Relaxed structures: Ge2Si

Biaxial strain was applied to Ge2Si in the (001) plane. Positive strain is tensile. Indices refer to the conventional cell of the ordered crystal (C2/m). On the cubic axes of the simpler crystal in which Si and Ge aren't told apart, (001) is of the type {311}. The atoms and the rest of the lattice relaxed, so that the only stress is the imposed one.

Ge2Si (C2/m), -0.5% biaxial strain in the (001) plane, relaxed in PBEsol (GPAW):
{"group": "C2/m", "cell": {"a": 13.05, "b": 3.946, "c": 5.604, "beta": 115.09}, "sites": [["Ge", "4i", 0.0826, 0, 0.215], ["Ge", "4i", 0.2477, 0.5, 0.8693], ["Si", "4i", 0.0809, 0.5, 0.4592]]}

Ge2Si (C2/m), +0.5% biaxial strain in the (001) plane, relaxed in PBEsol (GPAW):
{"group": "C2/m", "cell": {"a": 13.142, "b": 3.986, "c": 5.576, "beta": 114.88}, "sites": [["Ge", "4i", 0.0829, 0, 0.9503], ["Ge", "4i", 0.248, 0.5, 0.6264], ["Si", "4i", 0.0806, 0.5, 0.7023]]}

Ge2Si (C2/m), +1% biaxial strain in the (001) plane, relaxed in PBEsol (GPAW):
{"group": "C2/m", "cell": {"a": 13.159, "b": 4.006, "c": 5.562, "beta": 114.5}, "sites": [["Ge", "4i", 0.0831, 0, 0.9503], ["Ge", "4i", 0.2482, 0.5, 0.6265], ["Si", "4i", 0.0805, 0.5, 0.7021]]}

Ge2Si (C2/m), +1% biaxial strain in the (001) plane, other dimensions held, relaxed in PBEsol (GPAW):
{"group": "C2/m", "cell": {"a": 13.178, "b": 4.006, "c": 5.6, "beta": 114.76}, "sites": [["Ge", "4i", 0.083, 0, 0.9502], ["Ge", "4i", 0.2481, 0.5, 0.6264], ["Si", "4i", 0.0805, 0.5, 0.7022]]}
